Relaxed structures: LaY3Se4

In LaY3Se4, one La atom in 4 was replaced by Sr, Zr or Lu. All runs used one cell of 32 atoms, in which the atoms and the lattice relaxed.

LaY3Se4 (Pm-3m), relaxed in PBEsol (CP2K):
{"group": "Pm-3m", "cell": {"a": 5.809}, "sites": [["La", "1a", 0, 0, 0], ["Se", "1b", 0.5, 0.5, 0.5], ["Se", "3d", 0, 0, 0.5], ["Y", "3c", 0, 0.5, 0.5]]}

Sr substituting for La in LaY3Se4 (Pm-3m), 1 in 4, relaxed in r2SCAN (VASP):
{"group": "Im-3m", "cell": {"a": 11.725}, "sites": [["La", "6b", 0, 0, 0.5], ["Se", "8c", 0.25, 0.25, 0.25], ["Se", "12d", 0, 0.25, 0.5], ["Se", "12e", 0, 0, 0.2487], ["Sr", "2a", 0, 0, 0], ["Y", "24h", 0, 0.2538, 0.2538]]}

Sr substituting for La in LaY3Se4 (Pm-3m), 1 in 4, relaxed in LDA (VASP):
{"group": "Im-3m", "cell": {"a": 11.494}, "sites": [["La", "6b", 0, 0, 0.5], ["Se", "8c", 0.25, 0.25, 0.25], ["Se", "12d", 0, 0.25, 0.5], ["Se", "12e", 0, 0, 0.2486], ["Sr", "2a", 0, 0, 0], ["Y", "24h", 0, 0.2524, 0.2524]]}

Zr substituting for La in LaY3Se4 (Pm-3m), 1 in 4, relaxed in r2SCAN (VASP):
{"group": "Im-3m", "cell": {"a": 11.623}, "sites": [["La", "6b", 0, 0, 0.5], ["Se", "8c", 0.25, 0.25, 0.25], ["Se", "12d", 0, 0.25, 0.5], ["Se", "12e", 0, 0, 0.2402], ["Y", "24h", 0, 0.2486, 0.2486], ["Zr", "2a", 0, 0, 0]]}

Zr substituting for La in LaY3Se4 (Pm-3m), 1 in 4, relaxed in LDA (VASP):
{"group": "Im-3m", "cell": {"a": 11.401}, "sites": [["La", "6b", 0, 0, 0.5], ["Se", "8c", 0.25, 0.25, 0.25], ["Se", "12d", 0, 0.25, 0.5], ["Se", "12e", 0, 0, 0.2403], ["Y", "24h", 0, 0.2487, 0.2487], ["Zr", "2a", 0, 0, 0]]}

Lu substituting for La in LaY3Se4 (Pm-3m), 1 in 4, relaxed in r2SCAN (VASP):
{"group": "Im-3m", "cell": {"a": 11.649}, "sites": [["La", "6b", 0, 0, 0.5], ["Lu", "2a", 0, 0, 0], ["Se", "8c", 0.25, 0.25, 0.25], ["Se", "12d", 0, 0.25, 0.5], ["Se", "12e", 0, 0, 0.2401], ["Y", "24h", 0, 0.2523, 0.2523]]}

Lu substituting for La in LaY3Se4 (Pm-3m), 1 in 4, relaxed in LDA (VASP):
{"group": "Im-3m", "cell": {"a": 11.424}, "sites": [["La", "6b", 0, 0, 0.5], ["Lu", "2a", 0, 0, 0], ["Se", "8c", 0.25, 0.25, 0.25], ["Se", "12d", 0, 0.25, 0.5], ["Se", "12e", 0, 0, 0.2407], ["Y", "24h", 0, 0.2509, 0.2509]]}

Lu substituting for La in LaY3Se4 (Pm-3m), 1 in 4, relaxed in PBEsol (CP2K):
{"group": "Im-3m", "cell": {"a": 11.549}, "sites": [["La", "6b", 0, 0, 0.5], ["Lu", "2a", 0, 0, 0], ["Se", "8c", 0.25, 0.25, 0.25], ["Se", "12d", 0, 0.25, 0.5], ["Se", "12e", 0, 0, 0.2401], ["Y", "24h", 0, 0.2516, 0.2516]]}
